Relaxed structures: SiGe

Films of SiGe with (10-10) faces were cut to different thicknesses. Hydrogen caps every broken bond. The in-plane lattice was held at the bulk's, and all atoms relaxed.

The (10-10) surface of SiGe (P63mc), 10.2 Å film, hydrogen-capped, relaxed in PBEsol (GPAW):
16
Lattice="3.9127 0 0 0 6.4615 0 0 0 23.8427" pbc="T T F"
H 1.956 0.502 6.533
H 1.956 3.562 6.579
Si 1.956 4.05 8.007
Ge 1.956 6.453 8.011
Si 0 0.817 9.109
Ge 0 3.224 9.106
Si 0 4.04 11.357
Ge 0 6.458 11.36
Si 1.956 0.81 12.486
Ge 1.956 3.227 12.483
Si 1.956 4.047 14.734
Ge 1.956 6.455 14.737
Si 0 0.819 15.835
Ge 0 3.222 15.831
H 0 0.332 17.263
H 0 3.733 17.31

The (10-10) surface of SiGe (P63mc), 13.6 Å film, hydrogen-capped, relaxed in PBEsol (GPAW):
20
Lattice="3.9127 0 0 0 6.4615 0 0 0 27.2315" pbc="T T F"
H 1.956 0.503 6.535
H 1.956 3.562 6.582
Si 1.956 4.05 8.01
Ge 1.956 6.453 8.014
Si 0 0.817 9.111
Ge 0 3.225 9.109
Si 0 4.041 11.36
Ge 0 6.458 11.363
Si 1.956 0.81 12.489
Ge 1.956 3.227 12.487
Si 1.956 4.041 14.743
Ge 1.956 6.458 14.745
Si 0 0.81 15.871
Ge 0 3.227 15.869
Si 0 4.048 18.12
Ge 0 6.455 18.123
Si 1.956 0.819 19.222
Ge 1.956 3.223 19.218
H 1.956 0.332 20.649
H 1.956 3.733 20.697
